Relaxed structures: WMoGeSi3

The amount of As in WMoGeSi3 was varied, by putting it in place of one Ge atom in cells of 36 and 24 atoms. In each cell the atoms and the lattice relaxed.

WMoGeSi3 (Cm), relaxed in PBEsol (VASP):
{"group": "Cm", "cell": {"a": 8.544, "b": 3.224, "c": 6.454, "beta": 112.21}, "sites": [["Ge", "2a", 0.1662, 0.5, 0.8334], ["Mo", "2a", 0.4979, 0.5, 0.4961], ["Si", "2a", 0.164, 0.5, 0.3311], ["Si", "2a", 0.3358, 0, 0.6625], ["Si", "2a", 0.3366, 0, 0.1737], ["W", "2a", 0.4996, 0.5, 0.0033]]}

WMoGeSi3 (Cm), relaxed in SCAN (GPAW):
{"group": "Cm", "cell": {"a": 8.535, "b": 3.224, "c": 6.45, "beta": 112.23}, "sites": [["Ge", "2a", 0.1651, 0.5, 0.8331], ["Mo", "2a", 0.4981, 0.5, 0.4964], ["Si", "2a", 0.1633, 0.5, 0.3299], ["Si", "2a", 0.337, 0, 0.6641], ["Si", "2a", 0.3371, 0, 0.1732], ["W", "2a", 0.4995, 0.5, 0.0032]]}

As substituting for Ge in WMoGeSi3 (Cm), 16.7% As, relaxed in PBEsol (VASP):
36
Lattice="1.821 4.8367 5.983 1.821 -4.8367 5.983 8.5483 0 0.0095" pbc="T T T"
W 8.533 0 0.032
Si 2.451 0 1.044
Si 4.868 0 1.978
Mo 3.043 -1.598 2.986
Mo 7.306 0 2.973
Mo 3.043 1.598 2.986
Si 1.205 0 3.944
Si 5.534 -1.631 3.955
Si 5.534 1.631 3.955
Ge 3.651 -3.234 4.99
Ge 7.923 -1.614 4.997
As 3.64 0 4.99
Ge 7.923 1.614 4.997
Ge 3.651 3.234 4.99
W 6.081 -3.222 6.008
W 1.825 -1.599 5.996
W 6.071 0 6.005
W 1.825 1.599 5.996
W 6.081 3.222 6.008
Si 8.544 -3.226 7.03
Si 4.276 -1.629 7.044
Si 8.546 0 7.028
Si 4.276 1.629 7.044
Si 8.544 3.226 7.03
Si 10.956 -3.221 7.97
Si 6.686 -1.608 7.966
Si 10.962 0 7.983
Si 6.686 1.608 7.966
Si 10.956 3.221 7.97
Mo 4.86 0 8.95
Mo 9.137 -1.611 8.952
Mo 9.137 1.611 8.952
Si 3.066 -1.612 9.948
Si 7.342 0 9.95
Si 3.066 1.612 9.948
Ge 9.746 0 10.974

As substituting for Ge in WMoGeSi3 (Cm), 25% As, relaxed in PBEsol (VASP):
24
Lattice="0 6.4535 0 2.4526 -3.2268 -5.9779 -8.5494 0 -0.0108" pbc="T T T"
W -1.823 -1.602 -5.968
W 2.43 0 -5.962
W -1.823 1.602 -5.968
W 2.439 3.227 -5.959
Si 0.634 -1.628 -4.922
Si -3.647 0 -4.949
Si 0.634 1.628 -4.922
Si -3.649 3.227 -4.943
Si -5.505 -1.609 -4.012
Si -1.233 0 -3.994
Si -5.505 1.609 -4.012
Si -1.23 3.227 -4.012
Mo 1.221 0 -3.017
Mo -3.054 1.625 -3.01
Mo 1.213 3.227 -3.01
Mo -3.054 4.828 -3.01
Si -4.852 0 -2.026
Si -0.56 1.597 -2.032
Si -4.891 3.227 -2.045
Si -0.56 4.856 -2.032
Ge -2.444 0 -0.997
Ge -6.721 1.612 -1
As -2.456 3.227 -1.002
Ge -6.721 4.842 -1

As substituting for Ge in WMoGeSi3 (Cm), 25% As, relaxed in SCAN (GPAW):
24
Lattice="0 6.4518 0 2.4509 -3.2259 -5.9733 -8.5392 0 -0.009" pbc="T T T"
W -1.821 -1.603 -5.961
W 2.428 0 -5.956
W -1.821 1.603 -5.961
W 2.436 3.226 -5.954
Si 0.637 -1.627 -4.922
Si -3.639 0 -4.948
Si 0.637 1.627 -4.922
Si -3.641 3.226 -4.942
Si -5.498 -1.609 -4.013
Si -1.232 0 -3.994
Si -5.498 1.609 -4.013
Si -1.228 3.226 -4.015
Mo 1.222 0 -3.013
Mo -3.048 1.623 -3.006
Mo 1.215 3.226 -3.006
Mo -3.048 4.829 -3.006
Si -4.841 0 -2.014
Si -0.555 1.597 -2.021
Si -4.874 3.226 -2.032
Si -0.555 4.855 -2.021
Ge -2.45 0 -0.997
Ge -6.721 1.612 -0.999
As -2.463 3.226 -1.001
Ge -6.721 4.84 -0.999
